Hexagonal Hf3PdCoPtAl3 from first principles

This crystal was built from Hf3RhCoCuAl3 (P-6) by replacing Rh by Pd, then replacing Cu by Pt.

How was it computed?
We optimised the atoms and lattice with plane-wave r2SCAN in VASP, keeping the symmetry. For comparison we relaxed it with the machine-learned potential PET-OMat-S and BEEF-vdW (VASP).

Computing times, on virtual CPUs of a shared Intel Xeon server
Method | k-points | One run
r2SCAN (VASP) | 5×5×9 | 5.4 min on 2 CPUs
BEEF-vdW (VASP) | 5×5×9 | 4.1 min on 1 CPU
LAK (VASP) | 5×5×9 | 14 min on 1 CPU
PET-OMat-S | n/a | under 1 s on 1 CPU
One run is the wall time to compute the 9-atom cell from scratch, at fixed geometry with those k-points, plus any analysis of its bands, orbitals and charges, which differs between methods.

The properties listed below are for a state with no moment on Co. BEEF-vdW is a GGA with nonlocal correlation for dispersion forces, fitted with surface chemistry in mind. The density of states is a broadened average over interpolated bands, and can be 20% or more from the value at the Fermi level itself.

Where are the atoms?
The crystal is hexagonal, P-6 (No. 174), with a = 7.108 Å, c = 3.410 Å. Its sites are Al 3k (0.0665, 0.4037, 1/2); Co 1b (0, 0, 1/2); Pt 1c (1/3, 2/3, 0); Pd 1f (2/3, 1/3, 1/2); Hf 3j (0.3113, 0.2520, 0).

What is known of its stability?
At 0 K, PET-OMat-S finds no imaginary vibration in a supercell of 36 atoms.

What does the calculation predict?
Method | Formation energy (eV/atom) | Volume per atom (Å³) | Bulk modulus (GPa) | Density of states at E_F (states/eV per atom)
r2SCAN | −0.822 | 16.58 | n/a | 0.41
PET-OMat-S | −0.791 | 16.90 | 141 | n/a
BEEF-vdW | −0.749 | 16.97 | n/a | 0.47

It has no band gap in r2SCAN.